Relaxed structures from a DFT study of O on As's site in InAs (F-43m)

They can include metastable forms, forms that only their symmetry keeps from distorting, and reference structures, such as a clean host or a free molecule. Many lattices were held, and may come from another functional.

A supercell with the defect (31 As, 32 In and 1 O atoms, charge +1), relaxed in r2SCAN:
64
Lattice="0 12.2627 0 -12.2627 0 0 0 0 12.2627" pbc="T T T"
In -0.004 6.14 0.04
In -3.04 9.223 0.003
In -6.123 12.261 0.04
In -12.137 0.126 0.267
As -4.574 1.536 1.53
As -1.442 4.501 1.543
As -10.727 7.689 1.53
As -7.761 10.821 1.543
As -7.625 4.638 1.566
As -4.571 7.692 1.558
As -1.51 10.753 1.57
O -10.987 1.276 1.792
In -9.463 0.126 2.942
In -12.137 2.8 2.941
In -6.122 3.027 3.069
In -9.236 6.14 3.069
In -3.028 6.075 3.06
In -6.188 9.235 3.06
In -0.023 9.174 3.089
In -3.089 12.24 3.089
As -7.761 1.523 4.508
As -10.739 4.501 4.509
As -1.51 1.497 4.577
As -4.601 4.584 4.589
As -1.542 7.636 4.609
As -7.68 7.662 4.589
As -4.626 10.721 4.609
As -10.766 10.753 4.577
In -6.187 0.006 6.095
In -9.188 3.075 6.116
In -3.04 3.063 6.107
In -12.256 6.075 6.095
In -6.125 6.138 6.117
In -9.199 9.223 6.107
In -3.073 9.189 6.14
In -0.023 12.24 6.155
As -10.727 1.536 7.641
As -4.572 1.509 7.639
As -7.657 4.606 7.65
As -10.755 7.691 7.638
As -1.522 4.584 7.668
As -4.6 7.663 7.667
As -7.679 10.741 7.668
As -1.542 10.721 7.693
In -0.003 3.027 9.189
In -6.087 3.078 9.154
In -3.052 6.139 9.191
In -9.186 6.176 9.154
In -6.125 9.212 9.191
In -9.236 12.26 9.189
In -3.028 0.007 9.254
In -12.256 9.235 9.254
As -7.625 1.501 10.692
As -10.762 4.638 10.692
As -4.583 4.606 10.724
As -7.657 7.68 10.724
As -1.522 7.662 10.746
As -4.602 10.741 10.746
As -1.441 1.523 10.828
As -10.739 10.821 10.828
In -8.946 3.318 12.012
In -3.049 3.075 12.254
In -6.087 6.176 12.253
In -9.188 9.213 12.255

A supercell with the defect (107 As, 108 In and 1 O atoms, charge +1), relaxed in r2SCAN:
216
Lattice="0 18.3941 0 -18.3941 0 0 0 0 18.3941" pbc="T T T"
In -6.129 0.004 0.01
In -6.122 6.132 0.005
In -0.008 6.141 0.031
In -3.064 9.191 0.005
In -18.39 12.265 0.01
In -12.262 12.272 0.005
In -6.12 12.275 0.007
In -9.203 15.331 0.005
In -3.037 15.358 0.006
In -12.253 18.386 0.031
In -18.259 0.135 0.263
As -10.715 1.535 1.531
As -4.588 1.53 1.536
As -1.436 4.49 1.537
As -7.659 4.598 1.534
As -4.557 7.624 1.544
As -16.859 7.679 1.531
As -10.723 7.671 1.538
As -13.797 10.735 1.534
As -7.657 10.737 1.541
As -1.534 10.73 1.533
As -16.865 13.806 1.536
As -10.77 13.837 1.544
As -4.579 13.815 1.535
As -7.664 16.86 1.533
As -13.904 16.958 1.537
As -13.772 4.622 1.567
As -1.504 16.891 1.57
O -17.092 1.302 1.765
In -15.591 0.134 2.932
In -18.26 2.804 2.932
In -12.253 3.035 3.075
In -6.129 3.056 3.062
In -15.359 6.142 3.075
In -9.198 6.122 3.065
In -3.003 6.064 3.062
In -12.272 9.197 3.065
In -6.115 9.175 3.058
In -0.003 9.204 3.069
In -15.338 12.265 3.062
In -9.219 12.279 3.058
In -3.073 12.256 3.066
In -6.138 15.321 3.066
In -0.021 15.305 3.087
In -12.33 15.391 3.062
In -9.19 18.391 3.069
In -3.089 18.373 3.088
As -13.904 1.529 4.502
As -16.865 4.49 4.502
As -7.664 1.533 4.6
As -1.504 1.496 4.57
As -10.74 4.592 4.596
As -4.588 4.585 4.589
As -1.522 7.647 4.588
As -13.803 7.654 4.596
As -7.664 7.656 4.594
As -16.862 10.73 4.6
As -10.738 10.731 4.594
As -4.601 10.718 4.598
As -13.809 13.806 4.589
As -7.676 13.793 4.598
As -1.548 13.777 4.614
As -4.617 16.846 4.614
As -16.898 16.89 4.57
As -10.747 16.872 4.588
In -12.33 0.004 6.069
In -6.138 0 6.138
In -15.325 3.069 6.127
In -9.203 3.061 6.129
In -3.037 3.06 6.103
In -18.391 6.064 6.069
In -12.266 6.129 6.132
In -6.124 6.125 6.124
In -15.333 9.192 6.13
In -9.196 9.198 6.123
In -3.061 9.184 6.127
In -12.27 12.271 6.123
In -6.137 12.257 6.129
In 0 12.256 6.138
In -9.21 15.333 6.127
In -3.076 15.318 6.142
In -15.334 15.358 6.103
In -0.022 18.373 6.156
As -10.77 1.522 7.623
As -4.579 1.531 7.645
As -16.872 7.624 7.623
As -16.863 13.815 7.645
As -16.865 1.53 7.654
As -13.799 4.595 7.662
As -7.661 4.591 7.657
As -1.523 4.585 7.654
As -10.73 7.664 7.658
As -4.597 7.656 7.663
As -13.803 10.733 7.657
As -7.668 10.726 7.664
As -1.532 10.718 7.666
As -10.738 13.798 7.663
As -4.608 13.787 7.674
As -1.548 16.846 7.683
As -13.809 16.871 7.654
As -7.676 16.862 7.666
In -15.338 0.004 9.195
In -9.219 0.008 9.181
In -3.073 0 9.204
In -18.39 3.056 9.195
In -12.262 3.061 9.188
In -6.12 3.059 9.186
In -15.334 6.132 9.188
In -9.191 6.132 9.189
In -3.057 6.125 9.19
In -18.386 9.175 9.181
In -12.263 9.203 9.189
In -6.128 9.196 9.195
In -15.335 12.274 9.185
In -9.198 12.266 9.195
In -3.063 12.258 9.203
In -12.27 15.337 9.189
In -6.137 15.331 9.203
In 0 15.321 9.204
As -13.797 1.532 10.725
As -7.657 1.525 10.723
As -1.534 1.533 10.73
As -16.862 4.597 10.725
As -10.727 4.595 10.72
As -4.591 4.591 10.727
As -13.799 7.667 10.719
As -7.662 7.662 10.728
As -1.528 7.656 10.73
As -16.869 10.737 10.723
As -10.732 10.733 10.728
As -4.598 10.726 10.734
As -13.803 13.803 10.727
As -7.668 13.796 10.734
As -1.532 13.793 10.742
As -16.862 16.86 10.73
As -10.738 16.867 10.73
As -4.601 16.862 10.742
In -12.254 6.14 12.248
In -12.273 0.001 12.264
In -6.116 0.008 12.285
In -15.325 3.07 12.25
In -9.186 3.068 12.252
In -3.064 3.061 12.269
In -6.123 6.132 12.257
In 0.001 6.122 12.264
In -15.326 9.207 12.252
In -9.192 9.202 12.257
In -3.057 9.198 12.262
In -18.386 12.279 12.285
In -12.263 12.271 12.257
In -6.129 12.266 12.264
In -15.333 15.331 12.269
In -9.196 15.337 12.262
In -3.061 15.333 12.276
In -0.003 18.391 12.255
As -16.859 1.535 13.781
As -10.723 1.528 13.789
As -4.557 1.522 13.836
As -13.791 4.604 13.783
As -7.654 4.595 13.793
As -1.53 4.591 13.806
As -16.866 7.671 13.789
As -10.726 7.669 13.791
As -4.592 7.664 13.796
As -13.799 10.74 13.793
As -7.662 10.732 13.797
As -1.528 10.731 13.805
As -16.872 13.837 13.836
As -10.73 13.802 13.796
As -4.597 13.798 13.804
As -13.803 16.864 13.806
As -7.664 16.867 13.804
As -1.522 16.872 13.813
In -9.198 0.002 15.338
In -0.008 3.035 15.319
In -12.237 3.087 15.303
In -6.122 3.061 15.328
In -9.182 6.141 15.319
In -3.066 6.128 15.332
In -15.307 6.157 15.303
In -12.254 9.213 15.32
In -6.123 9.203 15.328
In 0.002 9.196 15.338
In -15.334 12.272 15.328
In -9.191 12.271 15.328
In -3.058 12.271 15.336
In -12.266 15.329 15.332
In -6.124 15.337 15.336
In -15.36 18.386 15.319
In -3.003 0.003 15.396
In -18.391 15.391 15.396
As -13.773 1.5 16.838
As -16.895 4.622 16.838
As -7.659 1.532 16.863
As -10.717 4.604 16.856
As -4.596 4.595 16.865
As -13.79 7.677 16.856
As -7.654 7.667 16.865
As -1.53 7.654 16.869
As -16.862 10.735 16.863
As -10.727 10.74 16.865
As -4.591 10.733 16.869
As -13.799 13.798 16.865
As -7.661 13.803 16.869
As -1.523 13.806 16.875
As -10.74 16.864 16.869
As -4.588 16.871 16.875
As -1.436 1.529 16.97
As -16.865 16.958 16.97
In -15.126 3.268 18.193
In -9.184 3.07 18.39
In -3.061 3.069 18.391
In -12.237 6.157 18.373
In -15.324 9.21 18.39
In -9.186 9.208 18.392
In -15.325 15.333 18.391

A supercell with the defect (31 As, 32 In and 1 O atoms, charge +1), relaxed in HSE06 with r2SCAN's correction to the forces for the k-mesh:
64
Lattice="0 12.2189 0 -12.2189 0 0 0 0 12.2189" pbc="T T T"
In -6.103 0.002 0.04
In 0.001 6.117 0.04
In -3.033 9.188 0.002
In -12.111 0.108 0.273
As -4.558 1.531 1.526
As -1.435 4.483 1.538
As -10.689 7.661 1.526
As -7.735 10.784 1.538
As -7.585 4.634 1.554
As -4.553 7.666 1.554
As -1.516 10.703 1.573
O -10.99 1.228 1.823
In -9.438 0.109 2.945
In -12.109 2.781 2.945
In -3.018 6.053 3.048
In -6.167 9.201 3.048
In -6.103 3.016 3.054
In -9.203 6.116 3.054
In -0.025 9.136 3.082
In -3.083 12.194 3.082
As -7.736 1.517 4.49
As -10.701 4.483 4.49
As -1.515 1.485 4.572
As -4.585 4.566 4.57
As -7.654 7.634 4.57
As -1.539 7.605 4.595
As -10.735 10.704 4.572
As -4.614 10.68 4.595
In -6.167 0.008 6.073
In -9.155 3.064 6.093
In -3.032 3.055 6.088
In -12.211 6.052 6.072
In -6.1 6.119 6.09
In -9.164 9.188 6.088
In -3.064 9.155 6.12
In -0.025 12.194 6.14
As -10.688 1.531 7.614
As -4.553 1.502 7.608
As -7.627 4.591 7.618
As -1.513 4.566 7.641
As -4.585 7.634 7.641
As -10.717 7.666 7.608
As -7.653 10.706 7.641
As -1.539 10.68 7.671
In -6.054 3.072 9.11
In -9.147 6.165 9.109
In -9.203 0.002 9.159
In -3.018 0.008 9.222
In -12.217 3.016 9.159
In -3.034 6.119 9.156
In -12.21 9.201 9.223
In -6.101 9.184 9.156
As -7.585 1.502 10.641
As -10.717 4.634 10.641
As -4.562 4.592 10.683
As -1.514 7.634 10.71
As -7.627 7.657 10.683
As -4.586 10.705 10.709
As -1.436 1.518 10.791
As -10.701 10.783 10.791
In -8.86 3.36 11.915
In -3.037 3.064 12.211
In -6.054 6.165 12.203
In -9.155 9.182 12.211

A supercell with the defect (31 As, 32 In and 1 O atoms, charge +1), relaxed in PBEsol with r2SCAN's correction to the forces for the k-mesh:
64
Lattice="0 12.2452 0 -12.2452 0 0 0 0 12.2452" pbc="T T T"
In -0.004 6.133 0.041
In -3.036 9.212 0.002
In -6.112 12.243 0.041
In -12.114 0.132 0.264
As -4.564 1.535 1.527
As -1.441 4.496 1.543
As -10.71 7.681 1.527
As -7.749 10.805 1.542
As -7.618 4.627 1.569
As -4.567 7.679 1.556
As -1.505 10.739 1.566
O -10.944 1.3 1.763
In -9.446 0.131 2.932
In -12.114 2.799 2.932
In -6.112 3.021 3.065
In -9.224 6.133 3.065
In -3.024 6.067 3.055
In -6.179 9.221 3.055
In -0.021 9.161 3.084
In -3.083 12.224 3.084
As -7.748 1.52 4.503
As -10.725 4.496 4.503
As -1.506 1.496 4.569
As -4.596 4.577 4.583
As -1.541 7.625 4.603
As -7.669 7.65 4.583
As -10.749 10.74 4.569
As -4.62 10.705 4.603
In -6.178 0.007 6.086
In -9.172 3.073 6.106
In -3.035 3.061 6.098
In -12.238 6.067 6.086
In -6.117 6.129 6.11
In -9.185 9.211 6.098
In -3.069 9.177 6.13
In -0.022 12.223 6.147
As -10.71 1.535 7.627
As -4.567 1.507 7.629
As -7.647 4.599 7.642
As -10.74 7.679 7.629
As -1.521 4.578 7.658
As -4.594 7.651 7.656
As -7.667 10.725 7.658
As -1.541 10.704 7.683
In -6.084 3.071 9.146
In -9.176 6.161 9.146
In -3.024 0.008 9.241
In -0.003 3.022 9.174
In -3.049 6.13 9.178
In -12.238 9.221 9.242
In -6.116 9.196 9.178
In -9.224 12.242 9.175
As -7.618 1.493 10.68
As -10.753 4.628 10.681
As -4.579 4.599 10.708
As -1.522 7.65 10.731
As -7.647 7.665 10.708
As -4.596 10.725 10.73
As -1.44 1.52 10.811
As -10.725 10.805 10.812
In -8.958 3.289 12.019
In -3.043 3.074 12.234
In -6.084 6.161 12.237
In -9.171 9.202 12.234
